Relaxed structures: CoNiCuAl

One point defect at a time was put into CoNiCuAl: Co-on-Al antisite; Ni-on-Co antisite; Ni vacancy. The perfect cell has 32 atoms. Its lattice was held, and the atoms relaxed.

A neutral Co-on-Al antisite in CoNiCuAl (I-4m2), 32-atom cell, spin-polarized, relaxed in PBEsol:
{"group": "I-4m2", "cell": {"a": 7.2, "c": 13.835}, "sites": [["Al", "2b", 0, 0, 0.5], ["Al", "4f", 0, 0.5, 0.5006], ["Al", "8h", 0.2497, 0.2503, 0.75], ["Co", "2a", 0, 0, 0], ["Co", "8i", 0, 0.2427, 0.8774], ["Co", "8i", 0, 0.2507, 0.3761], ["Cu", "8i", 0, 0.2494, 0.1247], ["Cu", "8i", 0, 0.2516, 0.6246], ["Ni", "2c", 0, 0.5, 0.25], ["Ni", "2d", 0, 0.5, 0.75], ["Ni", "4e", 0, 0, 0.2512], ["Ni", "8g", 0.2471, 0.2471, 0]]}

A neutral Ni vacancy in CoNiCuAl (I-4m2), 32-atom cell, spin-polarized, relaxed in PBEsol:
{"group": "I-4m2", "cell": {"a": 7.2, "c": 13.835}, "sites": [["Al", "2c", 0, 0.5, 0.25], ["Al", "2d", 0, 0.5, 0.75], ["Al", "4e", 0, 0, 0.2501], ["Al", "8g", 0.2463, 0.2463, 0], ["Co", "8i", 0, 0.2522, 0.6238], ["Co", "8i", 0, 0.2536, 0.1267], ["Cu", "8i", 0, 0.2458, 0.8765], ["Cu", "8i", 0, 0.2483, 0.3753], ["Ni", "2b", 0, 0, 0.5], ["Ni", "4f", 0, 0.5, 0.0009], ["Ni", "8h", 0.2484, 0.2516, 0.75]]}
